Relaxed structures: Ga5N4As

In Ga5N4As, every As atom was replaced by P or Sb. Each began in the structure of Ga5N4As, and the atoms and the lattice relaxed within its symmetry.

Ga5N4P (Imm2), relaxed in PBEsol:
{"group": "Imm2", "cell": {"a": 3.306, "b": 16.684, "c": 4.648}, "sites": [["Ga", "2b", 0, 0.5, 0.9252], ["Ga", "4d", 0, 0.1152, 0.0171], ["Ga", "4d", 0, 0.2998, 0.0158], ["N", "4d", 0, 0.2063, 0.7542], ["N", "4d", 0, 0.3913, 0.7494], ["P", "2a", 0, 0, 0.7517]]}

Ga5N4P (Imm2), relaxed in HSE06:
{"group": "Imm2", "cell": {"a": 3.309, "b": 16.695, "c": 4.651}, "sites": [["Ga", "2b", 0, 0.5, 0.9253], ["Ga", "4d", 0, 0.1153, 0.0175], ["Ga", "4d", 0, 0.2998, 0.0155], ["N", "4d", 0, 0.2061, 0.7545], ["N", "4d", 0, 0.3913, 0.7493], ["P", "2a", 0, 0, 0.7512]]}

Ga5N4Sb (Imm2), relaxed in PBEsol:
{"group": "Imm2", "cell": {"a": 3.192, "b": 18.237, "c": 4.737}, "sites": [["Ga", "2b", 0, 0.5, 0.1876], ["Ga", "4d", 0, 0.1298, 0.9673], ["Ga", "4d", 0, 0.2965, 0.978], ["N", "4d", 0, 0.2096, 0.2368], ["N", "4d", 0, 0.3788, 0.2393], ["Sb", "2a", 0, 0, 0.2195]]}

Ga5N4Sb (Imm2), relaxed in HSE06:
{"group": "Imm2", "cell": {"a": 3.195, "b": 18.281, "c": 4.742}, "sites": [["Ga", "2b", 0, 0.5, 0.8133], ["Ga", "4d", 0, 0.1303, 0.0337], ["Ga", "4d", 0, 0.2964, 0.0215], ["N", "4d", 0, 0.2094, 0.763], ["N", "4d", 0, 0.3783, 0.7594], ["Sb", "2a", 0, 0, 0.7815]]}

Ga5N4Sb (Imm2), held on the lattice of Ga5N4As, relaxed in r2SCAN:
{"group": "Imm2", "cell": {"a": 3.331, "b": 16.87, "c": 4.682}, "sites": [["Ga", "2b", 0, 0.5, 0.8494], ["Ga", "4d", 0, 0.1257, 0.0338], ["Ga", "4d", 0, 0.2991, 0.0292], ["N", "4d", 0, 0.2098, 0.758], ["N", "4d", 0, 0.3842, 0.7524], ["Sb", "2a", 0, 0, 0.7537]]}

Ga5N4Sb (Imm2), held on the lattice of Ga5N4As, relaxed in PBEsol:
{"group": "Imm2", "cell": {"a": 3.272, "b": 17.0, "c": 4.711}, "sites": [["Ga", "2b", 0, 0.5, 0.1853], ["Ga", "4d", 0, 0.1273, 0.9629], ["Ga", "4d", 0, 0.2982, 0.9672], ["N", "4d", 0, 0.2099, 0.2383], ["N", "4d", 0, 0.3813, 0.2426], ["Sb", "2a", 0, 0, 0.2427]]}

Ga5N4Sb (Imm2), held on the lattice of Ga5N4As, relaxed in HSE06:
{"group": "Imm2", "cell": {"a": 3.335, "b": 16.878, "c": 4.673}, "sites": [["Ga", "2b", 0, 0.5, 0.8477], ["Ga", "4d", 0, 0.1257, 0.0345], ["Ga", "4d", 0, 0.2993, 0.0295], ["N", "4d", 0, 0.2098, 0.7584], ["N", "4d", 0, 0.3844, 0.7521], ["Sb", "2a", 0, 0, 0.7533]]}
